Relaxed structures: Y5SiSe5

One point defect at a time was put into Y5SiSe5: Y vacancy (site 2 of 3); Y vacancy (site 3 of 3); Se interstitial. The perfect cell has 33 atoms. Its lattice was held, and the atoms relaxed.

Y5SiSe5 (P-1), relaxed in r2SCAN:
{"group": "P-1", "cell": {"a": 5.764, "b": 7.098, "c": 8.159, "alpha": 73.22, "beta": 90.0, "gamma": 66.04}, "sites": [["Se", "1f", 0.5, 0, 0.5], ["Se", "2i", 0.1705, 0.6593, 0.8372], ["Se", "2i", 0.1715, 0.657, 0.3341], ["Si", "1d", 0.5, 0, 0], ["Y", "1a", 0, 0, 0], ["Y", "2i", 0.3387, 0.3226, 0.6707], ["Y", "2i", 0.3417, 0.3164, 0.1704]]}

Y5SiSe5 (started in P-1), relaxed in PBEsol (doubtful: it relaxed to a cell whose proportions differ from the given one's by over 8%):
{"group": "C2/m", "cell": {"a": 12.766, "b": 5.694, "c": 8.044, "beta": 108.38}, "sites": [["Se", "2d", 0, 0.5, 0.5], ["Se", "4i", 0.1683, 0, 0.8337], ["Se", "4i", 0.1686, 0, 0.3356], ["Si", "2b", 0, 0.5, 0], ["Y", "2a", 0, 0, 0], ["Y", "4i", 0.1604, 0.5, 0.8299], ["Y", "4i", 0.1625, 0.5, 0.3308]]}

A neutral Y vacancy (site 2 of 3) in Y5SiSe5 (P-1), 33-atom cell, relaxed in r2SCAN:
32
Lattice="3.9136 -2.8819 7.7391 -2.573 5.7639 7.7423 -6.4866 -8.6458 0.0032" pbc="T T T"
Y -2.484 -2.887 1.32
Se -5.126 -8.655 2.505
Y -5.229 -5.828 2.582
Se -1.29 -2.861 3.865
Se -1.295 2.861 3.885
Se -3.974 -5.71 5.166
Y -3.835 -2.908 5.194
Se -3.969 0.001 5.188
Y -6.52 -5.825 6.397
Y -0.047 -2.815 6.399
Se 0.052 -5.757 6.5
Se -6.416 -2.887 6.502
Se -0.01 0 6.562
Y -2.589 -5.804 7.694
Si -2.575 -2.889 7.742
Si -2.579 -8.632 7.785
Y -2.568 -0.002 7.764
Si -2.563 2.883 7.759
Se -5.203 -5.765 8.996
Se 1.29 -2.885 8.974
Se -5.213 0.004 8.973
Y 1.433 0.001 9.039
Y -5.076 -2.878 9.155
Se -1.168 -5.772 10.303
Y -1.328 -2.892 10.313
Se -1.176 0.013 10.343
Y -1.301 2.95 10.345
Se -3.77 -2.886 11.561
Y 0.098 0.024 12.929
Se -0.066 2.83 12.903
Y -2.731 -2.884 14.104
Y -5.138 -5.722 15.441

A neutral Y vacancy (site 2 of 3) in Y5SiSe5 (P-1), 33-atom cell, relaxed in PBEsol (doubtful: it relaxed to a cell whose proportions differ from the given one's by over 8%):
32
Lattice="3.8509 -2.8472 7.6315 -2.5319 5.6945 7.6347 -6.3828 -8.5417 0.0032" pbc="T T T"
Y -2.469 -2.851 1.3
Se -5.067 -8.547 2.506
Y -5.142 -5.748 2.537
Se -1.27 -2.831 3.812
Se -1.272 2.832 3.826
Se -3.88 -5.673 5.072
Y -3.78 -2.879 5.107
Se -3.864 0.001 5.102
Y -6.394 -5.75 6.31
Y -0.024 -2.788 6.316
Se 0.04 -5.686 6.383
Se -6.326 -2.855 6.392
Se 0.009 -0.001 6.434
Si -2.557 -8.529 7.638
Y -2.545 -5.717 7.59
Si -2.537 -2.853 7.635
Y -2.522 -0.002 7.648
Si -2.521 2.849 7.65
Se -5.104 -5.696 8.894
Se 1.278 -2.85 8.882
Se -5.113 0.004 8.872
Y 1.373 0.001 8.92
Y -5.018 -2.844 9.022
Se -1.193 -5.707 10.166
Y -1.304 -2.856 10.185
Se -1.201 0.016 10.211
Y -1.272 2.904 10.204
Se -3.74 -2.852 11.423
Y 0.089 0.03 12.738
Se -0.03 2.83 12.721
Y -2.641 -2.851 13.914
Y -5.055 -5.671 15.241

A neutral Y vacancy (site 3 of 3) in Y5SiSe5 (P-1), 33-atom cell, relaxed in r2SCAN:
32
Lattice="3.9136 -2.8819 7.7391 -2.573 5.7639 7.7423 -6.4866 -8.6458 0.0032" pbc="T T T"
Y -2.504 -2.891 1.336
Y -5.184 -5.823 2.528
Se -5.153 -8.648 2.601
Se -1.282 -2.889 3.868
Se -1.281 2.843 3.873
Y -3.743 -8.649 5.082
Se -3.943 -5.762 5.158
Y -3.848 -2.882 5.224
Se -3.928 -0.002 5.153
Y -6.532 -5.728 6.449
Se -6.466 -2.9 6.399
Y -0.108 -2.872 6.437
Se 0.07 -5.756 6.494
Se 0.065 0.001 6.491
Si -2.567 -8.65 7.734
Si -2.606 -2.884 7.736
Si -2.564 2.883 7.74
Y -2.616 -5.731 7.773
Y -8.986 -2.879 7.763
Y -2.619 -0.04 7.776
Se -5.213 -5.827 8.977
Se 1.272 -2.881 8.983
Se -5.203 0.065 8.994
Y 1.417 0.005 9.055
Se -1.204 -5.77 10.322
Y -1.447 -2.884 10.306
Se -1.194 0.008 10.336
Y -1.272 2.942 10.289
Se -3.826 -2.802 11.681
Y 0.112 0.002 12.922
Se -0.048 2.879 12.91
Y -2.615 -2.935 14.178

A neutral Y vacancy (site 3 of 3) in Y5SiSe5 (P-1), 33-atom cell, relaxed in PBEsol (doubtful: it relaxed to a cell whose proportions differ from the given one's by over 8%):
32
Lattice="3.8509 -2.8472 7.6315 -2.5319 5.6945 7.6347 -6.3828 -8.5417 0.0032" pbc="T T T"
Y -2.487 -2.867 1.313
Y -5.096 -5.749 2.507
Se -5.085 -8.545 2.564
Se -1.265 -2.857 3.817
Se -1.26 2.817 3.819
Y -3.708 -8.544 5.009
Se -3.842 -5.693 5.074
Y -3.801 -2.849 5.123
Se -3.825 -0.002 5.07
Se -6.353 -2.863 6.323
Y -6.405 -5.66 6.358
Se 0.048 -5.689 6.379
Y -0.097 -2.84 6.36
Se 0.049 0.002 6.377
Si -2.526 -8.548 7.622
Si -2.597 -2.849 7.647
Si -2.524 2.85 7.633
Y -2.567 -5.679 7.657
Y -8.853 -2.846 7.655
Y -2.567 -0.02 7.662
Se -5.115 -5.729 8.873
Se 1.266 -2.847 8.884
Se -5.106 0.035 8.881
Y 1.371 0.016 8.929
Se -1.219 -5.705 10.185
Y -1.379 -2.848 10.182
Se -1.208 0.012 10.201
Y -1.248 2.901 10.162
Se -3.77 -2.774 11.492
Y 0.094 0.004 12.732
Se -0.031 2.846 12.736
Y -2.553 -2.896 13.97

A neutral Se interstitial in Y5SiSe5 (P-1), 33-atom cell, relaxed in r2SCAN:
{"group": "P-1", "cell": {"a": 9.139, "b": 9.989, "c": 10.809, "alpha": 72.14, "beta": 89.74, "gamma": 68.65}, "sites": [["Se", "2i", 0.0495, 0.1221, 0.0991], ["Se", "2i", 0.0683, 0.9322, 0.4315], ["Se", "2i", 0.1217, 0.2243, 0.7278], ["Se", "2i", 0.2183, 0.4491, 0.9406], ["Se", "2i", 0.2874, 0.5437, 0.5638], ["Se", "2i", 0.3278, 0.6694, 0.1704], ["Se", "2i", 0.3822, 0.7813, 0.7733], ["Se", "2i", 0.4615, 0.89, 0.3916], ["Si", "1d", 0.5, 0, 0], ["Si", "2i", 0.1663, 0.3307, 0.3347], ["Y", "1g", 0, 0.5, 0.5], ["Y", "2i", 0.0644, 0.6009, 0.1203], ["Y", "2i", 0.1013, 0.7317, 0.713], ["Y", "2i", 0.2284, 0.9419, 0.9491], ["Y", "2i", 0.2599, 0.0589, 0.5474], ["Y", "2i", 0.335, 0.1674, 0.1659], ["Y", "2i", 0.4022, 0.2712, 0.7867], ["Y", "2i", 0.4365, 0.3898, 0.386]]}

A neutral Se interstitial in Y5SiSe5 (P-1), 33-atom cell, relaxed in PBEsol (doubtful: it relaxed to a cell whose proportions differ from the given one's by over 8%):
{"group": "P-1", "cell": {"a": 9.01, "b": 9.855, "c": 10.663, "alpha": 72.01, "beta": 89.86, "gamma": 68.67}, "sites": [["Se", "2i", 0.0517, 0.1188, 0.102], ["Se", "2i", 0.0692, 0.9311, 0.4306], ["Se", "2i", 0.1191, 0.224, 0.727], ["Se", "2i", 0.2211, 0.45, 0.9408], ["Se", "2i", 0.2852, 0.5471, 0.5607], ["Se", "2i", 0.3277, 0.6691, 0.1703], ["Se", "2i", 0.3848, 0.7773, 0.7768], ["Se", "2i", 0.4592, 0.8902, 0.3909], ["Si", "1d", 0.5, 0, 0], ["Si", "2i", 0.1665, 0.3304, 0.3349], ["Y", "1g", 0, 0.5, 0.5], ["Y", "2i", 0.0622, 0.6022, 0.1186], ["Y", "2i", 0.1024, 0.7328, 0.7125], ["Y", "2i", 0.2268, 0.9419, 0.9484], ["Y", "2i", 0.2609, 0.0565, 0.5493], ["Y", "2i", 0.335, 0.1677, 0.1658], ["Y", "2i", 0.4005, 0.2729, 0.7849], ["Y", "2i", 0.4384, 0.3893, 0.3867]]}
